Relaxed structures: Ta2B

Biaxial strain was applied to Ta2B in the (001) plane. Positive strain is tensile. The atoms and the rest of the lattice relaxed, so that the only stress is the imposed one.

Ta2B (I4/mcm), unstable to distortion according to a learned potential, relaxed in LDA (VASP):
{"group": "I4/mcm", "cell": {"a": 5.722, "c": 4.827}, "sites": [["B", "4a", 0, 0, 0.25], ["Ta", "8h", 0.1672, 0.3328, 0.5]]}

Ta2B (I4/mcm), unstable to distortion according to a learned potential, relaxed in r2SCAN-L (VASP):
{"group": "I4/mcm", "cell": {"a": 5.792, "c": 4.887}, "sites": [["B", "4a", 0, 0, 0.25], ["Ta", "8h", 0.1671, 0.3329, 0.5]]}

Ta2B (I4/mcm), +1.5% biaxial strain in the (001) plane, relaxed in r2SCAN (VASP):
{"group": "I4/mcm", "cell": {"a": 5.877, "c": 4.822}, "sites": [["B", "4a", 0, 0, 0.25], ["Ta", "8h", 0.1665, 0.3335, 0.5]]}

Ta2B (I4/mcm), +1.5% biaxial strain in the (001) plane, relaxed in PBEsol (GPAW):
{"group": "I4/mcm", "cell": {"a": 5.842, "c": 4.8}, "sites": [["B", "4a", 0, 0, 0.25], ["Ta", "8h", 0.1669, 0.3331, 0.5]]}

Ta2B (I4/mcm), +1.5% biaxial strain in the (001) plane, relaxed in LDA (VASP):
{"group": "I4/mcm", "cell": {"a": 5.808, "c": 4.777}, "sites": [["B", "4a", 0, 0, 0.25], ["Ta", "8h", 0.1671, 0.3329, 0.5]]}

Ta2B (I4/mcm), +3% biaxial strain in the (001) plane, relaxed in r2SCAN (VASP):
{"group": "I4/mcm", "cell": {"a": 5.964, "c": 4.78}, "sites": [["B", "4a", 0, 0, 0.25], ["Ta", "8h", 0.1665, 0.3335, 0]]}

Ta2B (I4/mcm), +3% biaxial strain in the (001) plane, relaxed in PBEsol (GPAW):
{"group": "I4/mcm", "cell": {"a": 5.928, "c": 4.754}, "sites": [["B", "4a", 0, 0, 0.25], ["Ta", "8h", 0.1667, 0.3333, 0]]}

Ta2B (I4/mcm), +3% biaxial strain in the (001) plane, relaxed in LDA (VASP):
{"group": "I4/mcm", "cell": {"a": 5.894, "c": 4.728}, "sites": [["B", "4a", 0, 0, 0.25], ["Ta", "8h", 0.1669, 0.3331, 0]]}

Ta2B (I4/mcm), +4.5% biaxial strain in the (001) plane, relaxed in r2SCAN (VASP):
{"group": "I4/mcm", "cell": {"a": 6.051, "c": 4.743}, "sites": [["B", "4a", 0, 0, 0.25], ["Ta", "8h", 0.1666, 0.3334, 0]]}

Ta2B (I4/mcm), +4.5% biaxial strain in the (001) plane, relaxed in PBEsol (GPAW):
{"group": "I4/mcm", "cell": {"a": 6.014, "c": 4.716}, "sites": [["B", "4a", 0, 0, 0.25], ["Ta", "8h", 0.1667, 0.3333, 0]]}

Ta2B (I4/mcm), +4.5% biaxial strain in the (001) plane, relaxed in LDA (VASP):
{"group": "I4/mcm", "cell": {"a": 5.98, "c": 4.688}, "sites": [["B", "4a", 0, 0, 0.25], ["Ta", "8h", 0.167, 0.333, 0]]}

Ta2B (I4/mcm), +4.5% biaxial strain in the (001) plane, relaxed in r2SCAN-L (VASP):
{"group": "I4/mcm", "cell": {"a": 6.053, "c": 4.754}, "sites": [["B", "4a", 0, 0, 0.25], ["Ta", "8h", 0.1665, 0.3335, 0]]}

Ta2B (I4/mcm), +4.5% biaxial strain in the (001) plane, other dimensions held, relaxed in r2SCAN (VASP):
{"group": "I4/mcm", "cell": {"a": 6.051, "c": 4.873}, "sites": [["B", "4a", 0, 0, 0.25], ["Ta", "8h", 0.1667, 0.3333, 0]]}

Ta2B (I4/mcm), +4.5% biaxial strain in the (001) plane, other dimensions held, relaxed in PBEsol (GPAW):
{"group": "I4/mcm", "cell": {"a": 6.014, "c": 4.85}, "sites": [["B", "4a", 0, 0, 0.25], ["Ta", "8h", 0.1671, 0.3329, 0]]}

Ta2B (I4/mcm), +4.5% biaxial strain in the (001) plane, other dimensions held, relaxed in LDA (VASP):
{"group": "I4/mcm", "cell": {"a": 5.98, "c": 4.827}, "sites": [["B", "4a", 0, 0, 0.25], ["Ta", "8h", 0.1673, 0.3327, 0]]}
